Crystal record: Sr5Ge3O8 (I4mm)

This crystal was built from PbO (P4/nmm) by replacing 37.5% of the Pb by Ba in an ordered pattern, then replacing Ba by Ge, then replacing Pb by Sr.

r2SCAN: meta-GGA DFT (VASP), gave the structure
HSE06: hybrid DFT (VASP), at the r2SCAN geometry
PBEsol: plane-wave DFT (VASP), relaxed for itself

Computing times, on virtual CPUs of a shared Intel Xeon server
Method | k-points | One run
r2SCAN (VASP) | 4×4×4 | 5 min on 2 CPUs
PBEsol (VASP) | 4×4×4 | 4 min on 1 CPU
mBJ (VASP) | 4×4×4 | 5.5 min on 1 CPU
HSE06 (VASP) | 3×3×3 | 7 min on 16 CPUs
One run is the wall time to compute the 16-atom cell from scratch, at fixed geometry with those k-points, plus any analysis of its bands, orbitals and charges, which differs between methods.

The cell's proportions changed by 45% as it relaxed. A machine-learned potential finds that this structure, once disturbed, distorts and gains at least 181 meV per atom. Optical values are for the mean permittivity over polarisations, from direct transitions, broadened by 0.1 eV or more, and lack excitons, local fields and phonons. They have a k-mesh of their own (6×6×6), which can leave them a few per cent off. For HSE06 they come from the transitions of r2SCAN, all moved by the difference between the direct gaps, which can jump by a few tenths of an eV where that gap changes its k-point or its bands. The onset of absorption is not the band gap. In tests on known crystals, it was typically 23% too low in PBEsol and 8% too low in r2SCAN, but 9% too high with the hybrid HSE06. In tests on transparent crystals, the index at 589 nm was typically 11% too high in PBEsol and 6% too high in r2SCAN, and 3 or 4% off with the hybrid HSE06.

data_Sr5Ge3O8
_symmetry_space_group_name_H-M 'I4mm'
_symmetry_Int_Tables_number 107
_cell_length_a 8.218
_cell_length_b 8.218
_cell_length_c 7.119
_cell_angle_alpha 90
_cell_angle_beta 90
_cell_angle_gamma 90
loop_
_atom_site_label
_atom_site_fract_x
_atom_site_fract_y
_atom_site_fract_z
O1 0 0.2316 0.9789
O2 0 0.2762 0.4653
Ge1 0 0 0.8852
Sr1 0 0 0.3623
Ge2 0 0.5 0.3849
Sr2 0.2602 0.2602 0.1765

Band gap (eV): r2SCAN gives 1.81, HSE06 gives 2.38, PBEsol gives 1.41
Formation energy (eV/atom): r2SCAN gives −2.225, PBEsol gives −2.134
Volume per atom (Å³): r2SCAN gives 15.02, PBEsol gives 14.76
Onset of strong absorption (10 per μm), in eV: r2SCAN gives 2.48, HSE06 gives 2.96, PBEsol gives 2.00
Reflectance at 589 nm (%): r2SCAN gives 21.4, HSE06 gives 17.6, PBEsol gives 28.7

In r2SCAN the gap is indirect; the valence edge is mainly O p and Ge s; the conduction edge is mainly Ge p and Sr d.

At 0 K, the machine-learned potential SevenNet-0 finds it unstable, with imaginary vibration at the zone centre (down to 179i cm⁻¹).